Relaxed structures: NbW2Mo2C5

In NbW2Mo2C5, one W atom in 8 (site 2 of 2) was replaced by Ti, Mn or Fe. All runs used one cell of 40 atoms, in which the atoms and the lattice relaxed.

NbW2Mo2C5 (P3m1), relaxed in r2SCAN:
{"group": "P3m1", "cell": {"a": 2.936, "c": 14.195}, "sites": [["C", "1c", "2/3", "1/3", 0.0934], ["C", "1c", "2/3", "1/3", 0.3058], ["C", "1c", "2/3", "1/3", 0.5024], ["C", "1c", "2/3", "1/3", 0.7003], ["C", "1c", "2/3", "1/3", 0.8979], ["Mo", "1a", 0, 0, 0.7999], ["Mo", "1a", 0, 0, 0.9981], ["Nb", "1a", 0, 0, 0.1995], ["W", "1a", 0, 0, 0.4016], ["W", "1a", 0, 0, 0.6011]]}

NbW2Mo2C5 (P3m1), relaxed in PBEsol:
{"group": "P3m1", "cell": {"a": 2.917, "c": 14.142}, "sites": [["C", "1b", "1/3", "2/3", 0.0935], ["C", "1b", "1/3", "2/3", 0.3053], ["C", "1b", "1/3", "2/3", 0.5022], ["C", "1b", "1/3", "2/3", 0.7007], ["C", "1b", "1/3", "2/3", 0.8981], ["Mo", "1a", 0, 0, 0.8001], ["Mo", "1a", 0, 0, 0.998], ["Nb", "1a", 0, 0, 0.1994], ["W", "1a", 0, 0, 0.4014], ["W", "1a", 0, 0, 0.6013]]}

Ti substituting for W (site 2 of 2) in NbW2Mo2C5 (P3m1), 1 in 8, relaxed in r2SCAN:
{"group": "P3m1", "cell": {"a": 5.88, "c": 14.171}, "sites": [["C", "1b", "1/3", "2/3", 0.1021], ["C", "1b", "1/3", "2/3", 0.299], ["C", "1b", "1/3", "2/3", 0.4992], ["C", "1b", "1/3", "2/3", 0.6924], ["C", "1b", "1/3", "2/3", 0.9074], ["C", "3d", 0.3325, 0.1662, 0.1022], ["C", "3d", 0.334, 0.167, 0.2998], ["C", "3d", 0.3341, 0.167, 0.9062], ["C", "3d", 0.336, 0.168, 0.4961], ["C", "3d", 0.3369, 0.1685, 0.6958], ["Mo", "1a", 0, 0, 0.0015], ["Mo", "1a", 0, 0, 0.2002], ["Mo", "3d", 0, 0.5, 0.0018], ["Mo", "3d", 0.0003, 0.5001, 0.2002], ["Nb", "1a", 0, 0, 0.7985], ["Nb", "3d", 0.5005, 0.001, 0.8], ["Ti", "1a", 0, 0, 0.5998], ["W", "1a", 0, 0, 0.4005], ["W", "3d", 0.5006, 0.0011, 0.5987], ["W", "3d", 0.5006, 0.0012, 0.399]]}

Ti substituting for W (site 2 of 2) in NbW2Mo2C5 (P3m1), 1 in 8, relaxed in PBEsol:
{"group": "P3m1", "cell": {"a": 5.84, "c": 14.119}, "sites": [["C", "1b", "1/3", "2/3", 0.1018], ["C", "1b", "1/3", "2/3", 0.2987], ["C", "1b", "1/3", "2/3", 0.4991], ["C", "1b", "1/3", "2/3", 0.6932], ["C", "1b", "1/3", "2/3", 0.9072], ["C", "3d", 0.3325, 0.1662, 0.1019], ["C", "3d", 0.3339, 0.1669, 0.2995], ["C", "3d", 0.334, 0.167, 0.9061], ["C", "3d", 0.3357, 0.1679, 0.4964], ["C", "3d", 0.3368, 0.1684, 0.6961], ["Mo", "1a", 0, 0, 0.0016], ["Mo", "1a", 0, 0, 0.2002], ["Mo", "3d", 0, 0.5, 0.0018], ["Mo", "3d", 0.0003, 0.5001, 0.2001], ["Nb", "1a", 0, 0, 0.7987], ["Nb", "3d", 0.5004, 0.0008, 0.8002], ["Ti", "1a", 0, 0, 0.5996], ["W", "1a", 0, 0, 0.4004], ["W", "3d", 0.5005, 0.001, 0.5988], ["W", "3d", 0.5005, 0.001, 0.3989]]}

Mn substituting for W (site 2 of 2) in NbW2Mo2C5 (P3m1), 1 in 8, relaxed in r2SCAN:
{"group": "P3m1", "cell": {"a": 5.851, "c": 14.147}, "sites": [["C", "1b", "1/3", "2/3", 0.1023], ["C", "1b", "1/3", "2/3", 0.3004], ["C", "1b", "1/3", "2/3", 0.4993], ["C", "1b", "1/3", "2/3", 0.6931], ["C", "1b", "1/3", "2/3", 0.9056], ["C", "3d", 0.3295, 0.1648, 0.6908], ["C", "3d", 0.331, 0.1655, 0.5003], ["C", "3d", 0.3321, 0.166, 0.9056], ["C", "3d", 0.3322, 0.1661, 0.3011], ["C", "3d", 0.3333, 0.1666, 0.1022], ["Mn", "1a", 0, 0, 0.5974], ["Mo", "1a", 0, 0, 0.0013], ["Mo", "1a", 0, 0, 0.2007], ["Mo", "3d", 0.5, 0, 0.2005], ["Mo", "3d", 0.5001, 0.0001, 0.0016], ["Nb", "1a", 0, 0, 0.7973], ["Nb", "3d", 0.0014, 0.5007, 0.7999], ["W", "1a", 0, 0, 0.4016], ["W", "3d", 0.0014, 0.5007, 0.3999], ["W", "3d", 0.5013, 0.0026, 0.5984]]}

Mn substituting for W (site 2 of 2) in NbW2Mo2C5 (P3m1), 1 in 8, relaxed in PBEsol:
{"group": "P3m1", "cell": {"a": 5.814, "c": 14.092}, "sites": [["C", "1b", "1/3", "2/3", 0.1021], ["C", "1b", "1/3", "2/3", 0.3001], ["C", "1b", "1/3", "2/3", 0.4993], ["C", "1b", "1/3", "2/3", 0.6939], ["C", "1b", "1/3", "2/3", 0.9054], ["C", "3d", 0.3284, 0.1642, 0.6913], ["C", "3d", 0.3302, 0.1651, 0.5006], ["C", "3d", 0.3321, 0.1661, 0.9055], ["C", "3d", 0.3322, 0.1661, 0.3007], ["C", "3d", 0.3333, 0.1666, 0.102], ["Mn", "1a", 0, 0, 0.5976], ["Mo", "1a", 0, 0, 0.0014], ["Mo", "1a", 0, 0, 0.2006], ["Mo", "3d", 0.5, 0, 0.2004], ["Mo", "3d", 0.5001, 0.0001, 0.0016], ["Nb", "1a", 0, 0, 0.7978], ["Nb", "3d", 0.0012, 0.5006, 0.7999], ["W", "1a", 0, 0, 0.4014], ["W", "3d", 0.0013, 0.5007, 0.3998], ["W", "3d", 0.501, 0.0019, 0.5985]]}

Fe substituting for W (site 2 of 2) in NbW2Mo2C5 (P3m1), 1 in 8, relaxed in r2SCAN:
{"group": "P3m1", "cell": {"a": 5.852, "c": 14.151}, "sites": [["C", "1b", "1/3", "2/3", 0.1025], ["C", "1b", "1/3", "2/3", 0.3002], ["C", "1b", "1/3", "2/3", 0.5001], ["C", "1b", "1/3", "2/3", 0.6922], ["C", "1b", "1/3", "2/3", 0.9059], ["C", "3d", 0.3318, 0.1659, 0.6906], ["C", "3d", 0.332, 0.166, 0.9055], ["C", "3d", 0.3321, 0.1661, 0.3014], ["C", "3d", 0.333, 0.1665, 0.1024], ["C", "3d", 0.3333, 0.1667, 0.5], ["Fe", "1a", 0, 0, 0.597], ["Mo", "1a", 0, 0, 0.0013], ["Mo", "1a", 0, 0, 0.2007], ["Mo", "3d", 0.5, 0, 0.2005], ["Mo", "3d", 0.5001, 0.0001, 0.0016], ["Nb", "1a", 0, 0, 0.7979], ["Nb", "3d", 0.0022, 0.5011, 0.8], ["W", "1a", 0, 0, 0.4016], ["W", "3d", 0.0022, 0.5011, 0.3998], ["W", "3d", 0.5021, 0.0041, 0.5983]]}

Fe substituting for W (site 2 of 2) in NbW2Mo2C5 (P3m1), 1 in 8, relaxed in PBEsol:
{"group": "P3m1", "cell": {"a": 5.814, "c": 14.094}, "sites": [["C", "1b", "1/3", "2/3", 0.1022], ["C", "1b", "1/3", "2/3", 0.2998], ["C", "1b", "1/3", "2/3", 0.5], ["C", "1b", "1/3", "2/3", 0.693], ["C", "1b", "1/3", "2/3", 0.9057], ["C", "3d", 0.3306, 0.1653, 0.6913], ["C", "3d", 0.332, 0.166, 0.9054], ["C", "3d", 0.3322, 0.1661, 0.3009], ["C", "3d", 0.3326, 0.1663, 0.5001], ["C", "3d", 0.333, 0.1665, 0.1021], ["Fe", "1a", 0, 0, 0.5973], ["Mo", "1a", 0, 0, 0.0014], ["Mo", "1a", 0, 0, 0.2006], ["Mo", "3d", 0.5, 0, 0.2004], ["Mo", "3d", 0.5001, 0.0001, 0.0016], ["Nb", "1a", 0, 0, 0.7982], ["Nb", "3d", 0.0019, 0.501, 0.8], ["W", "1a", 0, 0, 0.4014], ["W", "3d", 0.002, 0.501, 0.3998], ["W", "3d", 0.5016, 0.0033, 0.5984]]}
